Crystal record: Sr4Se3S (Pm-3m)

This crystal was built from SrSe (Fm-3m) by replacing 25% of the Se by S in an ordered pattern.

Method
Structure relaxed by PBEsol in the program VASP. Relaxed separately: the machine-learned potential PET-OMAD-S+D3(BJ) and LAK (VASP).

Computing times, on virtual CPUs of a shared server
Method | k-points | One run
PBEsol (VASP) | 4×4×4 | 41 s on 1 CPU
LAK (VASP) | 4×4×4 | 4.5 min on 1 CPU
PET-OMAD-S+D3(BJ) | n/a | under 1 s on 1 CPU
One run is the wall time to compute the 8-atom cell from scratch, at fixed geometry with those k-points, plus any analysis of its bands, orbitals and charges, which differs between methods.

The formation energy's elemental references include the S8 molecule.

Structure
The crystal is cubic, Pm-3m (No. 221), with a = 6.151 Å. Its sites are S 1b (1/2, 1/2, 1/2); Se 3d (0, 0, 1/2); Sr 1a (0, 0, 0), 3c (0, 1/2, 1/2).

Properties
Band gap (eV): PBEsol gives 2.08, LAK gives 2.93
Formation energy (eV/atom): PBEsol gives −2.090, PET-OMAD-S+D3(BJ) gives −2.185
Volume per atom (Å³): PBEsol gives 29.08, PET-OMAD-S+D3(BJ) gives 27.85, LAK gives 30.73
Mean static permittivity: PBEsol gives 12.0
Bulk modulus (GPa): PBEsol gives 47, PET-OMAD-S+D3(BJ) gives 50
Harmonic-mean electron mass (m_e): PBEsol gives 0.374, LAK gives 0.415
Harmonic-mean hole mass (m_e): PBEsol gives 0.41, LAK gives 0.52
Long-wavelength refractive index: PBEsol gives 2.30
Shear modulus (GPa): PBEsol gives 30, PET-OMAD-S+D3(BJ) gives 30

In PBEsol the gap is direct in this ordered cell; the valence edge is mainly Se p; the conduction edge is mainly Sr d. PBEsol in the program GPAW has no result, as it didn't converge within the allowed steps.

Stability
At 0 K, PBEsol finds no imaginary vibration at the zone centre. Its PBEsol energy of mixing from SrSe and SrS in the Fm-3m structure is +10 meV/atom.